Relaxed structures from a DFT study of interstitial B in ZnSe (F-43m)

They can include metastable forms and reference structures, such as a clean host or a free molecule. Learned potentials proposed many of the starting structures, and made any amorphous part.

A periodic cell (BSe27Zn27, charge +3), relaxed in r2SCAN:
55
Lattice="-8.4998 0 8.4998 0 8.4998 8.4998 -8.4998 8.4998 0" pbc="T T T"
Zn -0.075 0.067 0.078
Zn -5.788 5.793 0.102
Zn -2.62 2.641 0.185
Zn -2.58 0.267 2.574
Zn -0.209 2.629 2.597
Zn -8.457 5.657 2.839
Zn -5.666 8.456 2.844
Zn -5.676 2.879 2.87
Zn -2.878 5.69 2.878
Se -7.063 7.051 4.247
Se -4.248 4.247 4.252
Se -9.894 9.921 4.309
Zn -8.448 2.821 5.655
Zn -2.867 2.876 5.677
Zn -11.017 5.66 5.666
Zn -5.658 5.652 5.663
Zn -8.448 8.439 5.655
Zn -2.836 8.451 5.665
Zn -5.679 11.011 5.682
Zn -5.794 0.104 5.797
Zn -0.094 5.79 5.788
Se -7.059 4.221 7.063
Se -4.237 7.049 7.067
Se -9.872 7.115 7.134
Se -12.719 9.896 7.074
Se -7.13 9.854 7.139
Se -9.901 12.726 7.078
Zn -8.434 5.649 8.438
Zn -5.651 8.433 8.449
Zn -5.651 2.823 8.451
Zn -2.831 5.651 8.456
Zn -11.338 8.52 8.526
Zn -8.518 11.342 8.524
Se -9.919 4.326 9.909
Se -12.734 7.081 9.914
Se -7.127 7.114 9.88
Se -15.538 9.917 9.929
Se -9.916 9.915 9.921
Se -4.312 9.925 9.892
Se -12.703 12.689 9.859
Se -7.077 12.731 9.911
Se -9.931 15.534 9.934
Zn -5.655 5.659 11.024
Zn -8.522 8.521 11.34
Zn -11.327 11.316 11.33
Se -9.906 7.076 12.734
Se -12.712 9.854 12.719
Se -7.069 9.897 12.723
Se -9.856 12.689 12.71
Se -15.352 12.911 12.949
Se -12.914 15.325 12.927
B -13.778 13.776 13.787
Se -12.939 12.913 15.367
Se -9.925 9.915 15.541
Se -15.675 15.675 15.678

A periodic cell (BSe27Zn27, charge +1), relaxed in r2SCAN:
55
Lattice="-8.4998 0 8.4998 0 8.4998 8.4998 -8.4998 8.4998 0" pbc="T T T"
Zn -5.621 2.939 2.702
Se -4.206 4.312 4.16
Se -7.123 7.089 4.161
Se -9.907 9.905 4.168
Zn -5.635 0.188 5.589
Zn -2.747 2.938 5.567
Zn -5.62 5.744 5.565
Zn -8.508 8.507 5.621
Zn -5.681 11.319 5.641
Zn -8.369 2.804 5.654
Se -7.032 4.325 6.986
Se -9.921 7.078 7.017
Se -12.643 9.994 6.977
Se -4.213 7.087 7.069
Se -7.106 9.909 7.058
Se -9.898 12.844 7.073
B -8.205 0.173 8.192
Zn -5.681 2.816 8.313
Zn -8.462 5.713 8.419
Zn -11.293 8.551 8.418
Zn -11.242 2.798 8.489
Zn -3.069 5.468 8.479
Zn -14.175 5.768 8.451
Zn -5.672 8.504 8.456
Zn -8.506 11.363 8.454
Zn -9.278 15.993 9.274
Se -15.638 9.837 9.591
Se -9.876 4.282 9.838
Se -12.712 7.13 9.837
Se -7.123 12.842 9.85
Se -7.062 7.081 9.88
Se -4.223 9.904 9.864
Se -9.914 9.954 9.871
Se -12.936 12.557 9.933
Se -10.659 14.924 10.598
Zn -8.523 2.805 11.2
Zn -14.205 8.491 11.206
Zn -8.463 8.553 11.248
Zn -5.742 5.623 11.329
Zn -11.294 5.721 11.255
Zn -11.38 11.27 11.336
Zn -3.07 8.544 11.518
Zn -8.536 13.967 11.515
Se -7.025 9.998 12.606
Se -9.872 7.13 12.675
Se -12.788 9.84 12.747
Se -15.646 12.697 12.737
Se -9.972 12.553 12.896
Se -12.922 15.515 12.879
Zn -8.492 5.768 14.134
Zn -11.251 8.487 14.16
Zn -11.377 14.12 14.198
Se -15.566 15.868 15.532
Se -9.636 9.818 15.621
Se -12.779 12.693 15.615

A periodic cell (BSe27Zn27, charge -1), relaxed in r2SCAN:
55
Lattice="-8.4998 0 8.4998 0 8.4998 8.4998 -8.4998 8.4998 0" pbc="T T T"
Zn -2.664 0.194 2.639
Zn -2.848 5.564 2.823
Zn -5.666 8.43 2.833
Se -7.085 6.991 4.243
Se -9.717 10.001 4.2
Se -4.253 4.125 4.252
Se -12.289 8.295 4.711
Zn -8.505 14.078 5.644
Zn -5.682 5.562 5.656
Zn -8.577 8.385 5.654
Zn -2.85 8.433 5.656
Zn -11.329 11.202 5.675
Zn -5.711 11.264 5.673
Zn -5.865 0.188 5.825
Se -9.999 6.917 7.005
Se -7.112 4.186 7.1
Se -4.259 6.987 7.06
Se -7.131 9.806 7.054
Se -9.923 12.673 7.078
Se -12.811 10.001 7.281
Zn -11.353 8.389 8.418
Zn -8.548 5.669 8.456
Zn -5.726 8.394 8.46
Zn -8.513 11.242 8.487
Zn -2.815 11.26 8.493
Zn -11.358 14.078 8.498
Zn -5.653 14.061 8.503
Zn -8.49 16.903 8.51
Zn -14.205 11.397 8.633
Se -4.295 9.852 9.816
Se -9.906 4.188 9.892
Se -12.757 6.989 9.914
Se -7.097 6.99 9.906
Se -15.585 9.839 9.919
Se -9.947 9.805 9.866
Se -7.09 12.648 9.911
Se -9.919 15.492 9.927
Se -12.748 12.743 9.971
Zn -8.545 8.395 11.275
Zn -5.666 11.214 11.333
Zn -11.333 11.263 11.286
Zn -16.873 11.396 11.3
Zn -8.496 14.061 11.348
Zn -14.046 14.312 11.467
Se -9.943 6.988 12.745
Se -12.757 9.852 12.746
Se -7.187 9.856 12.702
Se -9.859 12.582 12.717
Se -15.534 12.738 12.756
B -12.703 14.952 12.799
Zn -11.489 13.905 14.003
Zn -8.508 11.26 14.186
Se -9.907 9.81 15.594
Se -12.778 12.587 15.639
Se -15.574 15.492 15.58

A periodic cell (BSe27Zn27, atomic moments summing to 0.7 μB), relaxed in r2SCAN:
55
Lattice="-8.4998 0 8.4998 0 8.4998 8.4998 -8.4998 8.4998 0" pbc="T T T"
Zn -2.605 0.234 2.611
Zn -2.841 5.598 2.829
Zn -5.669 8.447 2.832
Se -7.084 7.015 4.247
Se -9.779 9.98 4.238
Se -4.251 4.168 4.252
Se -12.389 8.066 4.611
Zn -8.522 14.099 5.65
Zn -5.674 5.599 5.662
Zn -8.545 8.402 5.666
Zn -2.844 8.45 5.657
Zn -5.713 11.236 5.678
Zn -11.326 11.28 5.678
Zn -5.889 0.233 5.895
Se -9.972 6.939 7.029
Se -7.11 4.204 7.078
Se -4.252 7.014 7.071
Se -7.109 9.794 7.092
Se -9.904 12.683 7.098
Se -12.764 9.978 7.225
Zn -8.507 5.665 8.494
Zn -11.336 8.4 8.457
Zn -5.693 8.389 8.506
Zn -8.503 11.242 8.499
Zn -2.827 11.293 8.476
Zn -11.352 14.101 8.48
Zn -5.667 14.107 8.515
Zn -8.504 16.932 8.495
Zn -5.723 2.857 8.561
Se -9.923 4.205 9.892
Se -12.755 7.013 9.917
Se -15.591 9.846 9.91
Se -9.91 9.794 9.891
Se -4.282 9.891 9.851
Se -12.72 12.664 9.894
Se -7.097 12.68 9.906
Se -9.92 15.51 9.909
Se -7.035 6.96 9.968
Zn -8.442 2.856 11.279
Zn -8.496 8.389 11.309
Zn -11.325 11.235 11.288
Zn -5.671 11.285 11.331
Zn -8.488 14.108 11.336
Zn -14.092 14.007 11.412
Se -9.931 7.012 12.75
Se -12.757 9.856 12.745
Se -7.15 9.891 12.72
Se -9.889 12.633 12.694
B -12.782 14.786 12.725
Se -15.609 12.662 12.78
Zn -11.426 13.922 14.077
Zn -8.526 11.293 14.172
Se -9.917 9.844 15.583
Se -12.806 12.632 15.616
Se -15.59 15.509 15.58

A periodic cell (BSe27Zn27, charge +2, atomic moments summing to 0.7 μB), relaxed in r2SCAN:
55
Lattice="-8.4998 0 8.4998 0 8.4998 8.4998 -8.4998 8.4998 0" pbc="T T T"
Zn -5.62 2.914 2.722
Se -4.22 4.286 4.178
Se -7.119 7.082 4.185
Se -9.911 9.888 4.183
Zn -5.614 0.182 5.57
Zn -8.363 2.848 5.612
Zn -2.764 2.912 5.571
Zn -5.622 5.726 5.576
Zn -8.508 8.501 5.638
Zn -5.696 11.312 5.653
Se -7.05 4.31 7.008
Se -9.922 7.076 7.029
Se -12.664 9.969 7
Se -4.229 7.083 7.074
Se -7.105 9.9 7.059
Se -9.906 12.807 7.076
B -8.103 0.362 8.062
Zn -5.649 2.85 8.313
Zn -3.073 5.456 8.447
Zn -8.473 5.717 8.433
Zn -11.285 8.539 8.431
Zn -11.3 2.845 8.535
Zn -14.152 5.724 8.505
Zn -5.686 8.502 8.462
Zn -8.505 11.339 8.456
Zn -9.161 16.097 9.157
Se -15.66 9.836 9.614
Se -12.709 7.122 9.846
Se -9.89 4.292 9.85
Se -7.07 7.078 9.884
Se -9.919 9.945 9.876
Se -4.231 9.887 9.872
Se -12.915 12.578 9.949
Se -7.123 12.807 9.863
Se -10.516 14.988 10.473
Zn -14.172 8.448 11.248
Zn -8.476 8.542 11.242
Zn -8.574 2.846 11.254
Zn -5.753 5.635 11.328
Zn -11.317 5.703 11.274
Zn -11.376 11.254 11.33
Zn -3.047 8.53 11.5
Zn -8.495 13.955 11.527
Se -7.044 9.97 12.627
Se -9.887 7.123 12.669
Se -15.643 12.703 12.745
Se -12.796 9.852 12.75
Se -9.995 12.578 12.876
Se -12.902 15.514 12.857
Zn -8.551 5.719 14.102
Zn -11.296 8.447 14.125
Zn -11.375 14.137 14.21
Se -9.665 9.829 15.627
Se -12.79 12.704 15.604
Se -15.614 15.853 15.566

A periodic cell (BSe27Zn27, charge +3), relaxed in r2SCAN:
55
Lattice="-8.4998 0 8.4998 0 8.4998 8.4998 -8.4998 8.4998 0" pbc="T T T"
Zn -2.957 2.94 0.032
Zn -5.565 5.543 0.044
Zn -8.564 8.535 0.124
Zn -5.562 2.954 2.665
Zn -0.048 2.804 2.78
Zn -5.75 8.495 2.764
Se -4.253 4.279 4.215
Se -7.13 7.086 4.173
Se -9.961 9.916 4.181
Zn -2.842 2.829 5.594
Zn -5.728 5.711 5.589
Zn -14.009 8.433 5.637
Zn -8.548 8.505 5.567
Zn -8.461 13.986 5.641
Se -7.149 4.274 6.993
Se -9.969 7.09 6.972
Se -4.305 7.113 6.999
Se -12.772 9.94 7.047
Se -7.137 9.923 6.969
Se -9.962 12.729 7.052
Zn -5.732 2.883 8.409
Zn -8.588 5.725 8.41
Zn -2.908 5.698 8.409
Zn -11.325 8.478 8.427
Zn -5.748 8.578 8.409
Zn -8.487 11.293 8.438
Se -9.909 4.245 9.848
Se -12.815 12.777 9.822
Se -9.983 15.559 9.85
Se -12.778 7.109 9.856
Se -15.597 9.949 9.851
Se -4.275 9.888 9.854
Se -7.128 12.741 9.862
Se -7.29 7.266 9.955
Se -9.783 9.749 9.979
B -8.544 8.504 11.146
Zn -11.397 5.621 11.18
Zn -5.765 5.724 11.237
Zn -11.387 11.347 11.241
Zn -2.838 8.508 11.278
Zn -8.527 14.212 11.26
Se -9.77 7.267 12.442
Se -7.305 9.735 12.433
Se -12.831 9.949 12.613
Se -15.608 12.739 12.634
Se -9.997 12.791 12.606
Se -12.786 15.563 12.631
Zn -8.619 11.494 14.038
Zn -11.511 8.593 14.055
Zn -14.223 11.336 14.072
Zn -11.376 14.185 14.072
Zn -8.472 8.491 14.183
Se -9.957 9.925 15.506
Se -12.778 12.731 15.471
Se -15.602 15.564 15.555

A periodic cell (BSe27Zn27, atomic moments summing to 0.6 μB), relaxed in r2SCAN:
55
Lattice="-8.4998 0 8.4998 0 8.4998 8.4998 -8.4998 8.4998 0" pbc="T T T"
Zn -2.828 0.032 2.828
Zn -5.665 2.874 2.834
Zn -8.518 5.719 2.804
Se -7.016 7.055 4.144
Se -4.226 4.281 4.239
Se -9.939 9.983 4.198
Zn -8.387 8.578 5.436
Zn -8.495 2.881 5.638
Zn -5.668 5.684 5.642
Zn -5.659 0.046 5.651
Zn -2.839 2.86 5.665
Zn -11.332 5.703 5.694
B -6.967 9.922 6.276
Se -9.872 7.143 6.984
Se -4.285 7.157 7.044
Se -7.079 4.283 7.065
Se -12.741 9.947 7.078
Se -9.938 12.804 7.079
Se -7.586 9.581 8.01
Zn -14.132 5.707 8.426
Zn -11.271 8.539 8.447
Zn -8.497 0.053 8.48
Zn -5.668 2.876 8.488
Zn -8.509 5.739 8.452
Zn -2.872 5.749 8.461
Zn -5.547 8.386 8.709
Zn -8.731 11.611 8.785
Se -12.704 7.098 9.841
Se -9.926 4.295 9.859
Se -15.58 9.951 9.899
Se -4.211 9.973 9.926
Se -12.75 12.801 9.889
Se -7.037 12.842 9.933
Se -9.925 15.623 9.883
Se -7.077 6.987 10.021
Se -10.035 9.959 10.042
Zn -8.511 2.902 11.285
Zn -11.327 5.705 11.298
Zn -14.117 8.523 11.252
Zn -8.507 8.52 11.336
Zn -11.382 11.441 11.373
Zn -14.13 14.152 11.394
Se -9.926 7.095 12.75
Se -12.709 9.929 12.661
Se -7.081 9.946 12.728
Se -15.61 12.788 12.725
Se -9.908 12.807 12.745
Se -12.732 15.62 12.754
Zn -14.187 11.283 14.03
Zn -11.326 8.571 14.123
Zn -8.486 5.71 14.153
Se -12.795 12.729 15.504
Se -9.912 9.952 15.554
Se -15.584 15.623 15.564
Zn -11.344 11.398 16.937

A periodic cell (BSe27Zn27, charge -1), relaxed in r2SCAN:
55
Lattice="-8.4998 0 8.4998 0 8.4998 8.4998 -8.4998 8.4998 0" pbc="T T T"
Zn -0.365 2.527 2.664
Se -4.297 4.278 4.244
Se -7.109 7.136 4.206
Se -10.11 9.853 4.368
Zn -5.708 5.729 5.639
Zn -8.494 2.821 5.689
Zn -2.901 2.883 5.685
Zn -8.55 8.518 5.668
Se -12.736 9.854 7.016
Se -7.051 4.26 7.085
Se -9.918 7.039 7.086
Se -4.254 7.092 7.072
Se -7.107 9.903 7.073
Se -9.924 12.752 7.064
Zn -5.351 3.019 8.309
Zn -5.7 14.132 8.437
Zn -8.505 5.648 8.528
Zn -2.733 5.778 8.457
Zn -11.341 8.49 8.496
Zn -5.68 8.503 8.495
Zn -8.534 11.326 8.482
Zn -16.813 8.525 8.605
Se -10.008 4.299 9.903
Se -12.763 7.025 9.863
Se -7.083 7.063 9.923
Se -9.942 9.905 9.917
Se -4.257 9.908 9.911
Se -7.112 12.737 9.901
Se -12.567 12.926 9.907
Se -9.917 15.609 9.924
B -16.267 9.839 9.985
Se -14.503 10.513 10.356
Zn -11.358 5.7 11.338
Zn -8.517 8.488 11.326
Zn -5.678 11.337 11.31
Zn -14.239 14.051 11.341
Zn -8.538 14.183 11.303
Zn -11.394 16.939 11.342
Zn -13.994 8.42 11.394
Zn -11.348 11.343 11.362
Se -7.09 9.911 12.734
Se -15.717 12.622 12.66
Se -12.817 15.503 12.738
Se -9.907 7.061 12.758
Se -9.886 12.747 12.769
Se -12.603 9.866 12.902
Zn -5.709 8.45 14.133
Zn -14.215 11.327 14.077
Zn -16.956 14.09 14.101
Zn -11.357 14.15 14.162
Zn -11.21 8.491 14.27
Se -12.788 12.705 15.54
Se -15.61 15.533 15.539
Se -9.847 9.916 15.637
Zn -11.334 11.337 16.962

A periodic cell (BSe27Zn27, charge -1), relaxed in r2SCAN:
55
Lattice="-8.4998 0 8.4998 0 8.4998 8.4998 -8.4998 8.4998 0" pbc="T T T"
Zn -5.637 2.908 2.825
Zn -8.496 11.397 2.924
Se -9.932 9.766 4.097
Se -7.063 7.07 4.231
Se -4.199 4.264 4.274
Zn -5.627 0.081 5.643
Zn -2.936 2.618 5.552
Zn -8.473 8.531 5.65
Zn -8.507 2.879 5.67
Zn -11.352 5.719 5.671
Zn -5.637 5.712 5.684
Zn -5.765 11.404 5.66
Zn -0.277 6.108 5.904
Se -9.378 11.739 6.567
Se -7.088 4.29 7.086
Se -9.92 7.125 7.089
Se -4.216 7.087 7.078
Se -6.918 9.768 7.11
Se -12.8 9.951 7.143
B -9.955 13.5 7.082
Zn -11.298 14.025 8.44
Zn -8.5 0.052 8.535
Zn -11.334 2.873 8.495
Zn -8.505 5.717 8.513
Zn -5.564 8.418 8.536
Zn -11.339 8.54 8.508
Zn -5.704 2.904 8.557
Zn -8.365 11.111 8.627
Se -9.91 4.271 9.925
Se -12.764 7.098 9.921
Se -7.077 7.104 9.939
Se -4.241 9.943 9.92
Se -7.089 12.76 9.883
Se -9.918 15.568 9.869
Se -15.604 9.973 9.959
Se -9.981 9.963 9.972
Se -12.803 12.81 9.961
Zn -2.852 8.416 11.233
Zn -11.308 5.712 11.33
Zn -14.172 8.543 11.333
Zn -8.47 8.595 11.288
Zn -8.52 14.211 11.302
Zn -11.4 11.414 11.369
Zn -14.248 14.139 11.413
Se -9.957 7.262 12.632
Se -7.062 9.986 12.736
Se -12.769 15.605 12.74
Se -12.806 9.982 12.764
Se -9.922 12.793 12.756
Se -15.69 12.872 12.848
Zn -11.382 8.559 14.15
Se -9.92 9.946 15.578
Se -12.762 12.775 15.577
Se -15.497 15.743 15.607
Zn -14.179 14.213 16.964

A periodic cell (BSe64Zn64, charge +3), relaxed in r2SCAN:
129
Lattice="-11.333 0 11.333 0 11.333 11.333 -11.333 11.333 0" pbc="T T T"
Zn -2.846 2.85 0.027
Zn -0.119 0.122 0.121
Zn -8.65 8.656 0.134
Zn -5.382 5.395 0.28
Zn -2.85 0.032 2.848
Zn -5.686 2.864 2.842
Zn -0.029 2.851 2.847
Zn -2.852 5.695 2.847
Zn -8.515 5.708 2.876
Zn -11.355 8.527 2.86
Zn -5.702 8.526 2.875
Zn -8.524 11.36 2.861
Se -4.264 4.271 4.262
Se -7.093 7.101 4.268
Se -9.921 9.922 4.254
Se -12.769 12.77 4.277
Zn -5.372 0.31 5.368
Zn -0.288 5.39 5.376
Zn -8.514 2.882 5.698
Zn -2.846 2.862 5.683
Zn -11.329 5.672 5.668
Zn -5.68 5.69 5.678
Zn -14.11 8.504 5.666
Zn -8.512 8.517 5.683
Zn -2.876 8.525 5.7
Zn -11.335 11.338 5.659
Zn -5.67 11.333 5.67
Zn -8.502 14.113 5.667
Se -7.092 4.275 7.091
Se -9.919 7.083 7.08
Se -4.269 7.1 7.091
Se -12.735 9.916 7.085
Se -7.081 9.92 7.081
Se -9.916 12.735 7.084
Se -15.58 12.769 7.129
Se -12.759 15.592 7.129
Zn -11.352 2.862 8.519
Zn -5.7 2.882 8.512
Zn -14.106 5.669 8.502
Zn -8.512 5.687 8.511
Zn -2.877 5.707 8.514
Zn -16.679 8.519 8.514
Zn -11.309 8.502 8.496
Zn -5.684 8.516 8.511
Zn -14.115 11.331 8.496
Zn -8.498 11.313 8.497
Zn -2.859 11.357 8.523
Zn -11.33 14.117 8.495
Zn -5.667 14.111 8.502
Zn -8.522 16.679 8.522
Zn -0.133 8.655 8.648
Zn -8.657 0.141 8.656
Se -9.918 4.253 9.919
Se -12.729 7.085 9.915
Se -7.08 7.082 9.919
Se -9.916 9.918 9.915
Se -4.253 9.921 9.919
Se -7.084 12.733 9.916
Se -18.417 12.771 9.937
Se -12.751 12.752 9.923
Se -15.58 15.583 9.916
Se -12.769 18.423 9.938
Se -15.534 9.973 9.975
Se -9.977 15.532 9.978
Zn -11.333 5.659 11.333
Zn -5.668 5.672 11.327
Zn -14.108 8.501 11.325
Zn -8.497 8.501 11.308
Zn -11.324 11.331 11.321
Zn -5.658 11.337 11.334
Zn -8.495 14.115 11.328
Zn -14.168 14.173 11.334
Zn -8.52 2.863 11.353
Zn -2.86 8.525 11.353
Zn -17.017 11.371 11.367
Zn -11.369 17.023 11.368
Se -9.915 7.084 12.73
Se -12.748 9.928 12.749
Se -7.084 9.916 12.734
Se -9.925 12.752 12.749
Se -18.406 15.581 12.747
Se -15.579 18.407 12.747
Se -12.77 4.279 12.769
Se -15.585 7.14 12.758
Se -18.42 9.944 12.77
Se -21.26 12.792 12.79
Se -15.577 12.757 12.755
Se -4.278 12.771 12.768
Se -12.756 15.58 12.756
Se -7.131 15.595 12.755
Se -9.94 18.422 12.769
Se -12.791 21.263 12.79
Zn -8.502 5.669 14.107
Zn -11.325 8.5 14.107
Zn -5.667 8.504 14.108
Zn -8.498 11.33 14.112
Zn -14.168 11.339 14.167
Zn -16.997 14.17 14.167
Zn -11.335 14.173 14.167
Zn -14.17 17 14.169
Se -9.973 9.972 15.534
Se -18.381 18.38 15.535
Se -12.763 7.14 15.582
Se -15.583 9.924 15.582
Se -18.406 12.749 15.58
Se -12.755 12.757 15.576
Se -7.133 12.77 15.576
Se -21.211 15.582 15.581
Se -15.582 15.581 15.583
Se -9.918 15.585 15.58
Se -12.747 18.408 15.579
Se -15.583 21.213 15.582
Zn -8.512 8.518 16.678
Zn -11.366 11.371 17.014
Zn -14.168 14.169 16.997
Zn -16.986 16.984 16.987
Se -12.768 9.944 18.417
Se -15.579 12.748 18.408
Se -9.937 12.77 18.415
Se -18.385 15.536 18.387
Se -12.747 15.579 18.406
Se -15.534 18.381 18.384
Se -21.029 18.607 18.616
Se -18.611 21.021 18.613
B -19.468 19.466 19.468
Se -18.617 18.61 21.032
Se -15.58 15.582 21.211
Se -12.787 12.789 21.258
Se -21.367 21.368 21.367

A periodic cell (BSe64Zn64, charge +1), relaxed in r2SCAN:
129
Lattice="-11.333 0 11.333 0 11.333 11.333 -11.333 11.333 0" pbc="T T T"
Zn -5.622 2.879 2.789
Zn -8.472 5.736 2.784
Zn -3.057 0.032 3.056
Zn -11.34 8.303 3.052
Se -4.206 4.289 4.204
Se -7.047 7.138 4.202
Se -9.937 9.945 4.192
Se -12.73 12.741 4.194
Zn -8.431 2.922 5.572
Zn -2.786 2.881 5.619
Zn -5.618 5.726 5.616
Zn -8.471 8.55 5.615
Zn -5.745 0.063 5.746
Zn -11.334 11.342 5.66
Zn -11.287 5.588 5.751
Se -7.028 4.314 7.027
Se -9.889 7.133 7.038
Se -4.204 7.138 7.048
Se -15.535 12.791 7.035
Se -12.75 9.921 7.059
Se -7.065 9.945 7.061
Se -9.916 12.755 7.072
Se -12.72 15.619 7.063
Zn -8.405 0.161 8.405
Zn -11.205 2.901 8.434
Zn -5.572 2.923 8.427
Zn -8.432 5.761 8.429
Zn -14.161 5.66 8.53
Zn -2.783 5.738 8.469
Zn -17.002 8.516 8.522
Zn -11.31 8.528 8.473
Zn -5.62 8.55 8.468
Zn -14.144 11.369 8.468
Zn -8.486 11.353 8.488
Zn -11.319 14.195 8.488
Se -9.848 4.345 9.842
Se -18.31 12.832 9.844
Se -12.728 7.109 9.885
Se -7.037 7.131 9.889
Se -15.556 9.944 9.885
Se -9.898 9.935 9.899
Se -4.197 9.944 9.934
Se -12.735 12.775 9.897
Se -7.071 12.757 9.918
Se -15.532 15.643 9.885
Se -9.919 15.614 9.92
Se -12.729 18.503 9.938
B -11.014 0.266 11.028
Zn -8.426 2.911 11.196
Zn -14.053 2.8 11.335
Zn -5.751 5.587 11.287
Zn -16.977 5.694 11.318
Zn -11.286 5.716 11.283
Zn -3.057 8.303 11.335
Zn -14.129 8.541 11.298
Zn -8.472 8.528 11.309
Zn -19.852 8.628 11.325
Zn -5.66 11.344 11.335
Zn -16.947 11.389 11.283
Zn -11.306 11.368 11.306
Zn -14.141 14.207 11.306
Zn -8.489 14.196 11.32
Zn -11.334 17.035 11.335
Zn -12.108 21.788 12.13
Se -21.252 12.74 12.434
Se -12.704 4.29 12.702
Se -15.549 7.12 12.707
Se -9.887 7.107 12.726
Se -12.722 9.949 12.72
Se -7.06 9.924 12.75
Se -18.369 9.972 12.704
Se -4.196 12.745 12.732
Se -15.555 12.787 12.725
Se -9.897 12.776 12.733
Se -12.748 15.62 12.746
Se -7.065 15.616 12.725
Se -9.936 18.504 12.728
Se -18.451 15.548 12.754
Se -15.751 18.255 12.796
Se -13.437 20.606 13.428
Zn -11.335 2.803 14.05
Zn -14.13 5.714 14.126
Zn -16.954 8.544 14.127
Zn -11.298 8.543 14.126
Zn -19.867 11.339 14.053
Zn -14.13 11.374 14.128
Zn -8.471 11.37 14.143
Zn -11.311 14.204 14.142
Zn -8.525 5.662 14.158
Zn -17.005 14.144 14.159
Zn -14.209 16.95 14.206
Zn -17.058 19.802 14.206
Se -12.708 7.12 15.546
Se -15.55 9.964 15.548
Se -18.457 12.727 15.538
Se -7.037 12.789 15.538
Se -21.272 15.538 15.536
Se -9.888 15.641 15.531
Se -9.886 9.946 15.558
Se -12.728 12.787 15.556
Se -15.619 15.534 15.621
Se -18.466 18.383 15.618
Se -15.748 21.21 15.748
Se -12.797 18.253 15.751
Zn -11.286 11.39 16.948
Zn -11.312 5.697 16.971
Zn -14.128 8.545 16.952
Zn -8.523 8.518 17.003
Zn -16.982 11.35 16.979
Zn -14.163 14.142 17.009
Zn -19.835 14.166 16.982
Zn -17.022 16.984 17.021
Zn -14.207 19.8 17.056
Se -9.847 12.833 18.313
Se -12.706 9.973 18.371
Se -18.432 15.568 18.436
Se -18.441 21.253 18.443
Se -15.542 12.722 18.459
Se -12.754 15.546 18.455
Se -15.617 18.38 18.468
Se -21.272 18.467 18.456
Zn -16.981 14.166 19.838
Zn -19.835 17.028 19.835
Zn -11.327 8.63 19.853
Zn -14.055 11.339 19.869
Se -21.221 21.569 21.224
Se -12.434 12.73 21.265
Se -15.54 15.541 21.28
Se -18.452 18.465 21.271

A periodic cell (BSe64Zn64, charge -1), relaxed in r2SCAN:
129
Lattice="-11.333 0 11.333 0 11.333 11.333 -11.333 11.333 0" pbc="T T T"
Zn -2.816 2.832 0.018
Zn -5.637 5.631 0.054
Zn -5.645 2.876 2.798
Zn -8.506 5.684 2.83
Zn -11.329 8.506 2.838
Zn -14.165 11.333 2.853
Se -4.227 4.284 4.229
Se -12.73 12.765 4.246
Se -7.078 7.088 4.252
Se -9.909 9.925 4.256
Zn -5.532 0.316 5.516
Zn -2.716 2.958 5.636
Zn -8.495 2.848 5.67
Zn -11.337 5.684 5.66
Zn -5.659 5.666 5.666
Zn -14.169 8.512 5.7
Zn -8.496 8.504 5.67
Zn -11.329 11.343 5.675
Se -7.075 4.25 7.091
Se -9.914 7.088 7.088
Se -4.247 7.093 7.085
Se -12.752 9.935 7.093
Se -7.082 9.925 7.085
Se -9.911 12.763 7.083
Se -15.416 12.928 7.068
Se -12.696 15.649 7.108
Se -17.958 11.021 7.543
Zn -11.368 2.876 8.52
Zn -14.11 5.627 8.53
Zn -8.501 5.666 8.507
Zn -2.818 5.702 8.516
Zn -11.339 8.508 8.501
Zn -5.666 8.507 8.502
Zn -14.243 11.311 8.508
Zn -8.502 11.344 8.502
Zn -16.974 14.179 8.526
Zn -11.347 14.157 8.509
Zn -8.525 17.009 8.515
Zn -8.653 0.318 8.632
Se -15.66 9.824 9.838
Se -9.936 4.282 9.939
Se -12.749 7.103 9.928
Se -7.083 7.092 9.921
Se -9.916 9.926 9.918
Se -4.248 9.925 9.918
Se -12.777 12.735 9.907
Se -7.08 12.758 9.916
Se -15.562 15.624 9.938
Se -9.932 15.562 9.926
Se -12.729 18.45 9.928
Se -18.434 12.929 10.084
Zn -11.339 5.713 11.347
Zn -5.652 5.702 11.35
Zn -19.798 8.511 11.329
Zn -8.503 8.51 11.34
Zn -2.828 8.516 11.341
Zn -14.21 8.558 11.287
Zn -22.646 11.332 11.334
Zn -16.99 11.311 11.255
Zn -11.351 11.344 11.33
Zn -5.669 11.343 11.336
Zn -14.16 14.172 11.339
Zn -8.507 14.165 11.336
Zn -11.325 17.008 11.333
Zn -8.531 2.959 11.451
Se -15.571 7.105 12.749
Se -18.405 9.935 12.745
Se -12.761 9.918 12.736
Se -15.592 12.737 12.722
Se -9.926 12.749 12.748
Se -9.915 18.438 12.746
Se -12.743 4.268 12.755
Se -9.917 7.105 12.765
Se -7.079 9.922 12.753
Se -4.24 12.749 12.755
Se -21.254 12.765 12.768
Se -18.391 15.649 12.805
Se -12.746 15.595 12.755
Se -7.096 15.579 12.76
Se -15.574 18.451 12.772
Se -12.743 21.264 12.758
Zn -14.171 11.34 14.144
Zn -11.329 2.856 14.169
Zn -14.152 5.713 14.159
Zn -8.492 5.707 14.195
Zn -16.999 8.508 14.16
Zn -11.331 8.543 14.169
Zn -19.825 11.343 14.169
Zn -8.529 11.315 14.165
Zn -16.992 14.157 14.152
Zn -11.333 14.174 14.168
Zn -14.168 17.008 14.174
Zn -17.018 19.841 14.2
Se -7.119 12.83 15.487
Se -12.736 7.105 15.582
Se -15.582 9.926 15.583
Se -9.902 9.899 15.599
Se -12.757 12.746 15.569
Se -18.417 12.762 15.588
Se -21.248 15.601 15.585
Se -15.574 15.561 15.567
Se -9.92 15.603 15.579
Se -18.411 18.408 15.58
Se -12.753 18.437 15.584
Se -15.601 21.28 15.62
Zn -11.306 5.707 17.007
Zn -14.161 8.511 16.997
Zn -16.998 11.344 16.998
Zn -11.339 11.317 16.969
Zn -19.828 14.2 17.004
Zn -14.165 14.164 16.992
Zn -16.984 17.008 16.974
Zn -19.733 19.909 17.105
Se -12.748 9.924 18.421
Se -15.585 12.759 18.421
Se -10.014 12.832 18.377
Se -18.411 15.608 18.422
Se -12.74 15.577 18.402
Se -15.466 18.294 18.39
Se -21.256 18.408 18.422
B -18.387 20.514 18.446
Zn -17.15 19.522 19.675
Zn -14.164 11.344 19.832
Zn -17 14.192 19.834
Zn -22.635 19.841 19.816
Se -21.213 21.281 21.231
Se -12.744 12.749 21.26
Se -15.564 15.569 21.269
Se -18.44 18.298 21.36
